Relaxed structures: UPt3

Films of UPt3 with (0001) faces were cut to different thicknesses. Each has the bulk's composition, and bare surfaces. The in-plane lattice was held at the bulk's, and all atoms relaxed.

UPt3 (P63/mmc), spin-polarized, relaxed in rVV10 (doubtful):
{"group": "P6_3/mmc", "cell": {"a": 5.848, "c": 5.032}, "sites": [["Pt", "6h", 0.1644, 0.3287, 0.75], ["U", "2c", "1/3", "2/3", 0.25]]}

The (0001) surface of UPt3 (P63/mmc), 5.0 Å film, spin-polarized, relaxed in rVV10:
8
Lattice="5.8489 0 0 -2.9244 5.0653 0 0 0 15.4797" pbc="T T F"
Pt 1.488 0.859 6.515
Pt 4.36 0.859 6.515
Pt 2.924 3.347 6.515
U 0 3.377 6.536
U 2.924 1.688 8.944
Pt 0 1.719 8.964
Pt -1.436 4.206 8.964
Pt 1.436 4.206 8.964

The (0001) surface of UPt3 (P63/mmc), 5.0 Å film, spin-polarized, relaxed in r2SCAN:
8
Lattice="5.7698 0 0 -2.8849 4.9968 0 0 0 15.4797" pbc="T T F"
U 0 3.331 6.436
Pt 1.482 0.855 6.594
Pt 4.288 0.855 6.594
Pt 2.885 3.286 6.594
Pt 0 1.711 8.885
Pt -1.403 4.141 8.885
Pt 1.403 4.141 8.885
U 2.885 1.666 9.044

The (0001) surface of UPt3 (P63/mmc), 7.4 Å film, spin-polarized, relaxed in rVV10:
12
Lattice="5.8489 0 0 -2.9244 5.0653 0 0 0 17.9595" pbc="T T F"
Pt 1.487 0.859 6.533
Pt 4.362 0.859 6.533
Pt 2.924 3.348 6.533
U 0 3.377 6.492
Pt 0 1.681 8.98
U 2.924 1.688 8.98
Pt -1.468 4.225 8.98
Pt 1.468 4.225 8.98
Pt 1.487 0.859 11.426
Pt 4.362 0.859 11.426
Pt 2.924 3.348 11.426
U 0 3.377 11.467

The (0001) surface of UPt3 (P63/mmc), 9.9 Å film, spin-polarized, relaxed in rVV10:
16
Lattice="5.8489 0 0 -2.9244 5.0653 0 0 0 20.4392" pbc="T T F"
Pt 1.486 0.858 6.52
Pt 4.363 0.858 6.52
Pt 2.924 3.349 6.52
U 0 3.377 6.486
Pt 0 1.675 8.983
U 2.924 1.688 8.964
Pt -1.474 4.228 8.983
Pt 1.474 4.228 8.983
Pt 1.45 0.837 11.456
Pt 4.399 0.837 11.456
U 0 3.377 11.475
Pt 2.924 3.391 11.456
Pt 0 1.716 13.919
Pt -1.438 4.207 13.919
Pt 1.438 4.207 13.919
U 2.924 1.688 13.953
